Relaxed structures: NbMo3S8

In NbMo3S8, every Mo atom was replaced by Sn, W or Re. Each began in the structure of NbMo3S8, and the atoms and the lattice relaxed within its symmetry.

NbSn3S8 (P-6m2), held on the lattice of NbMo3S8, relaxed in PBE+D3(BJ) (VASP):
{"group": "P-6m2", "cell": {"a": 3.186, "c": 23.975}, "sites": [["Nb", "1a", 0, 0, 0], ["S", "2g", 0, 0, 0.1747], ["S", "2g", 0, 0, 0.3177], ["S", "2h", "1/3", "2/3", 0.0666], ["S", "2h", "1/3", "2/3", 0.4284], ["Sn", "1b", 0, 0, 0.5], ["Sn", "2h", "1/3", "2/3", 0.2459]]}
